ZrTa2SiC4 (R3m)

This crystal was derived from ZrNb2SiC4 (R3m; itself made from HfNb2VC4 by substitution) by replacing Nb by Ta.

The geometry is from r2SCAN (VASP, 520 eV cutoff) under symmetry constraints. Values from the machine-learned potential PET-OMat-S follow a separate relaxation.

Computing times, on virtual CPUs of a shared Intel Xeon server
Method | k-points | One run
r2SCAN (VASP) | 14×14×14 | 3.3 min on 6 CPUs
LAK (VASP) | 14×14×14 | 6.5 min on 4 CPUs
HSE06 (VASP) | 12×12×12 | 4.9 h on 16 CPUs
PET-OMat-S | n/a | under 1 s on 1 CPU
One run is the wall time to compute the 8-atom cell from scratch, at fixed geometry with those k-points, plus any analysis of its bands, orbitals and charges, which differs between methods. HSE06 (VASP) takes its exact exchange from every second k-point along each axis.

A machine-learned potential finds that this structure, once disturbed, distorts and gains at least 147 meV per atom. The formation energy's elemental references include diamond-cubic C. The density of states is a broadened average over interpolated bands, and can be 20% or more from the value at the Fermi level itself.

Formation energy (eV/atom): r2SCAN gives −0.404, PET-OMat-S gives −0.305
Volume per atom (Å³): r2SCAN gives 10.97, PET-OMat-S gives 11.07
Density of states at E_F (states/eV per atom): r2SCAN gives 0.19

It has no band gap in r2SCAN, and the states at the Fermi level are mainly Ta d, Zr d and C p. It has none in HSE06 either.

At 0 K, PET-OMat-S finds it unstable, with imaginary vibration at the zone centre (down to 39i cm⁻¹).

The crystal is trigonal (R3m). Its primitive cell in POSCAR format:
ZrTa2SiC4
1.0
1.5706 2.7203 0
-1.5706 2.7203 0
0 -1.8136 10.2687
C Si Zr Ta
4 1 1 2
Direct
0.1272 0.1272 0.3817
0.3765 0.3765 0.1296
0.6165 0.6165 0.8494
0.8779 0.8779 0.6336
0.2509 0.2509 0.7528
0.9987 0.9987 0.996
0.5007 0.5007 0.5022
0.7516 0.7516 0.2547